Relaxed structures: Cd4Mn6TeS3Se6

In Cd4Mn6TeS3Se6, the spins of the Mn atoms were started parallel, alternating in sign from one plane of Mn to the next, or absent. Indices refer to the conventional cell of the ordered crystal (Pm). The atoms, the lattice and the sizes of the moments relaxed in each state.

Cd4Mn6TeS3Se6 (Pm), spins ferromagnetic, relaxed in r2SCAN (VASP):
{"group": "Pm", "cell": {"a": 7.316, "b": 4.228, "c": 17.306, "beta": 97.96}, "sites": [["Cd", "1a", 0.5974, 0, 0.7993], ["Cd", "1a", 0.7993, 0, 0.4065], ["Cd", "1b", 0.0942, 0.5, 0.7878], ["Cd", "1b", 0.3033, 0.5, 0.4008], ["Mn", "1a", 0.2036, 0, 0.6028], ["Mn", "1a", 0.403, 0, 0.1935], ["Mn", "1a", 0.9712, 0, 0.0039], ["Mn", "1b", 0.5263, 0.5, 0.9975], ["Mn", "1b", 0.6981, 0.5, 0.6072], ["Mn", "1b", 0.9024, 0.5, 0.2013], ["S", "1a", 0.2515, 0, 0.7432], ["S", "1a", 0.6462, 0, 0.9504], ["S", "1b", 0.742, 0.5, 0.7481], ["Se", "1a", 0.0499, 0, 0.1524], ["Se", "1a", 0.4503, 0, 0.3421], ["Se", "1a", 0.8517, 0, 0.5611], ["Se", "1b", 0.3527, 0.5, 0.5556], ["Se", "1b", 0.5572, 0.5, 0.1468], ["Se", "1b", 0.9478, 0.5, 0.3487], ["Te", "1b", 0.152, 0.5, 0.9509]]}

Cd4Mn6TeS3Se6 (Pm), spins ferromagnetic, relaxed in PBEsol (Quantum ESPRESSO):
{"group": "Pm", "cell": {"a": 7.24, "b": 4.173, "c": 17.044, "beta": 98.05}, "sites": [["Cd", "1a", 0.5978, 0, 0.7988], ["Cd", "1a", 0.7988, 0, 0.4067], ["Cd", "1b", 0.0946, 0.5, 0.7877], ["Cd", "1b", 0.3038, 0.5, 0.4012], ["Mn", "1a", 0.2033, 0, 0.6032], ["Mn", "1a", 0.4007, 0, 0.1924], ["Mn", "1a", 0.9691, 0, 0.0041], ["Mn", "1b", 0.5294, 0.5, 0.9975], ["Mn", "1b", 0.699, 0.5, 0.6074], ["Mn", "1b", 0.9004, 0.5, 0.2008], ["S", "1a", 0.2519, 0, 0.7428], ["S", "1a", 0.6459, 0, 0.951], ["S", "1b", 0.7429, 0.5, 0.7476], ["Se", "1a", 0.0487, 0, 0.1524], ["Se", "1a", 0.4497, 0, 0.3403], ["Se", "1a", 0.8525, 0, 0.5622], ["Se", "1b", 0.3538, 0.5, 0.5569], ["Se", "1b", 0.5561, 0.5, 0.1468], ["Se", "1b", 0.9477, 0.5, 0.3474], ["Te", "1b", 0.1539, 0.5, 0.9528]]}

Cd4Mn6TeS3Se6 (Pm), spins alternating (010) planes, relaxed in r2SCAN (VASP):
{"group": "Pm", "cell": {"a": 7.226, "b": 4.214, "c": 17.261, "beta": 97.64}, "sites": [["Cd", "1a", 0.5973, 0, 0.7998], ["Cd", "1a", 0.8027, 0, 0.4057], ["Cd", "1b", 0.0945, 0.5, 0.7905], ["Cd", "1b", 0.3052, 0.5, 0.4006], ["Mn", "1a", 0.2025, 0, 0.6035], ["Mn", "1a", 0.4028, 0, 0.1926], ["Mn", "1a", 0.9675, 0, 0.0052], ["Mn", "1b", 0.5301, 0.5, 0.9983], ["Mn", "1b", 0.697, 0.5, 0.6065], ["Mn", "1b", 0.9009, 0.5, 0.1985], ["S", "1a", 0.2499, 0, 0.7439], ["S", "1a", 0.6456, 0, 0.9514], ["S", "1b", 0.7412, 0.5, 0.7478], ["Se", "1a", 0.05, 0, 0.1521], ["Se", "1a", 0.4515, 0, 0.3409], ["Se", "1a", 0.852, 0, 0.5607], ["Se", "1b", 0.3521, 0.5, 0.5557], ["Se", "1b", 0.5551, 0.5, 0.1465], ["Se", "1b", 0.9485, 0.5, 0.3459], ["Te", "1b", 0.1537, 0.5, 0.9538]]}

Cd4Mn6TeS3Se6 (Pm), spins alternating (010) planes, relaxed in PBEsol (Quantum ESPRESSO):
{"group": "Pm", "cell": {"a": 7.041, "b": 4.151, "c": 16.943, "beta": 97.24}, "sites": [["Cd", "1a", 0.5949, 0, 0.7991], ["Cd", "1a", 0.8073, 0, 0.4048], ["Cd", "1b", 0.095, 0.5, 0.7954], ["Cd", "1b", 0.3068, 0.5, 0.4005], ["Mn", "1a", 0.202, 0, 0.604], ["Mn", "1a", 0.4068, 0, 0.1911], ["Mn", "1a", 0.9537, 0, 0.0078], ["Mn", "1b", 0.5384, 0.5, 0.9999], ["Mn", "1b", 0.6979, 0.5, 0.6063], ["Mn", "1b", 0.9023, 0.5, 0.1933], ["S", "1a", 0.2448, 0, 0.7437], ["S", "1a", 0.6378, 0, 0.9516], ["S", "1b", 0.7404, 0.5, 0.7467], ["Se", "1a", 0.0547, 0, 0.1524], ["Se", "1a", 0.4529, 0, 0.3381], ["Se", "1a", 0.8531, 0, 0.5609], ["Se", "1b", 0.3529, 0.5, 0.5569], ["Se", "1b", 0.555, 0.5, 0.1465], ["Se", "1b", 0.9487, 0.5, 0.3405], ["Te", "1b", 0.1546, 0.5, 0.9606]]}
